Relaxed structures: Mg2GeSiN4

One point defect at a time was put into Mg2GeSiN4: Ge-on-Mg antisite (site 2 of 2); Si-on-Ge antisite. The perfect cell has 32 atoms. Its lattice was held, and the atoms relaxed.

Mg2GeSiN4 (Pc), relaxed in PBEsol (GPAW):
{"group": "Pc", "cell": {"a": 5.097, "b": 5.4, "c": 8.294, "beta": 127.76}, "sites": [["Ge", "2a", 0.3749, 0.1774, 0.3738], ["Mg", "2a", 0.634, 0.3381, 0.1236], ["Mg", "2a", 0.8868, 0.1694, 0.8775], ["N", "2a", 0.0375, 0.1953, 0.4026], ["N", "2a", 0.2416, 0.3651, 0.1439], ["N", "2a", 0.4438, 0.1575, 0.8464], ["N", "2a", 0.7637, 0.3046, 0.6068], ["Si", "2a", 0.1256, 0.3215, 0.6254]]}

A neutral Ge-on-Mg antisite (site 2 of 2) in Mg2GeSiN4 (Pc), 32-atom cell, relaxed in PBEsol (GPAW):
32
Lattice="5.0973 5.3998 0.0003 -5.0973 5.3998 -0.0003 -5.0794 0 6.5562" pbc="T T T"
N -0.673 4.375 0.613
N -0.696 9.742 0.617
Mg -0.037 0.902 0.799
Ge 2.551 4.404 0.815
Mg -0.05 6.35 0.786
Ge -2.552 4.46 0.851
N 2.055 6.213 0.958
N -3.216 6.07 1.397
N -3.016 3.379 2.308
N -3.054 8.829 2.339
Si -2.528 1.714 2.389
Mg -5.105 3.606 2.436
Mg -0.055 3.582 2.454
N -0.788 1.642 2.564
Si -2.561 7.136 2.557
N -0.805 7.09 2.566
N -3.257 1.041 3.804
Mg -2.598 4.514 4.035
Ge -5.056 6.376 4.083
Ge -0.015 6.377 4.075
N -3.199 6.521 4.067
Mg -2.565 9.896 4.084
N -5.542 4.565 4.27
N -0.498 4.578 4.26
N -5.568 1.98 5.602
N -5.586 7.43 5.558
Si -5.078 3.663 5.716
Ge -7.683 7.093 5.703
Si -5.077 9.115 5.707
N -3.297 3.674 5.816
Mg -2.553 7.281 5.808
N -3.333 9.197 5.863

A neutral Si-on-Ge antisite in Mg2GeSiN4 (Pc), 32-atom cell, relaxed in PBEsol (GPAW):
32
Lattice="5.0973 5.3998 0.0003 -5.0973 5.3998 -0.0003 -5.0794 0 6.5562" pbc="T T T"
N -0.7 4.347 0.642
N -0.785 9.742 0.614
Mg -0.073 0.897 0.802
Ge -2.562 4.439 0.83
Si 2.553 4.44 0.82
Mg -0.017 6.297 0.807
N -3.066 6.244 1.013
N 2.098 6.152 1.027
N -3.064 3.406 2.323
N -2.985 8.87 2.25
Mg -5.175 3.581 2.447
Si -2.539 7.155 2.437
Si -2.541 1.716 2.455
Mg -0.016 3.581 2.453
N -0.787 1.658 2.581
N -0.788 7.043 2.569
N -3.221 1.056 3.929
N -3.219 6.484 3.911
Mg -2.602 4.487 4.085
Ge -5.086 6.368 4.108
Ge 0.008 6.36 4.104
Mg -2.578 9.879 4.076
N -0.486 4.547 4.274
N -5.556 4.55 4.289
N -5.563 1.981 5.616
N -5.581 7.365 5.623
Si -5.107 9.065 5.737
Si -5.063 3.675 5.75
Mg -7.691 7.243 5.768
Mg -2.58 7.214 5.763
N -3.31 3.807 5.934
N -3.352 9.149 5.862
